TaWMo4CuIr (Pmm2)

This crystal was derived from W2Mo4RuIr (Pmmm; itself made from Mo6RuIr by substitution) by replacing 50% of the W by Ta in an ordered pattern, then replacing Ru by Cu.

How was it computed?
Our DFT code relaxed the cell in r2SCAN, with our DFT code's soft PAW datasets, plane waves to 500 eV, Gaussian smearing of 0.1 eV. A copy was also relaxed with the hybrid HSE06 (our DFT code) and the machine-learned potential MACE-MPA-0.

Computing times, on virtual CPUs of a shared AMD EPYC server
Method | k-points | One run
r2SCAN (our DFT code) | 8×8×8 | 3 min on 1 CPU
r2SCAN (VASP) | 8×8×8 | not given
r2SCAN (our DFT code, second run) | 8×8×8 | 2.4 min on 1 CPU
HSE06 (our DFT code) | 7×7×7 | 3.2 min on 8 CPUs
MACE-MPA-0 | n/a | under 1 s on 1 CPU
One run is the wall time to compute the 8-atom cell from scratch, at fixed geometry with those k-points, plus any analysis of its bands, orbitals and charges, which differs between methods.

HSE06 tends to make a metal's bands too wide and its moments too large, so a GGA is often nearer to measurement. The density of states is a broadened average over interpolated bands, and can be 20% or more from the value at the Fermi level itself.

What does the calculation predict?
Method | Formation energy (eV/atom) | Volume per atom (Å³) | Bulk modulus (GPa) | Density of states at E_F (states/eV per atom)
r2SCAN | 0.006 | 15.34 | n/a | 1.08
HSE06 | 0.049 | 15.21 | n/a | 0.71
MACE-MPA-0 | −0.027 | 15.49 | 270 | n/a

It has no band gap in r2SCAN. It has none in HSE06 either.

What is known of its stability?
At 0 K, MACE-MPA-0 finds no imaginary vibration in a supercell of 64 atoms.

Where are the atoms?
{"space_group": "Pmm2 (No. 25)", "abc_angstrom": [4.931, 4.951, 5.026], "angles": [90, 90, 90], "sites": [["Mo", "2h", 0.5, 0.2495, 0.0068], ["Mo", "2e", 0.2457, 0, 0.4925], ["Cu", "1a", 0, 0, 0.9953], ["Ta", "1b", 0, 0.5, 0.7505], ["W", "1b", 0, 0.5, 0.2508], ["Ir", "1d", 0.5, 0.5, 0.5048]]}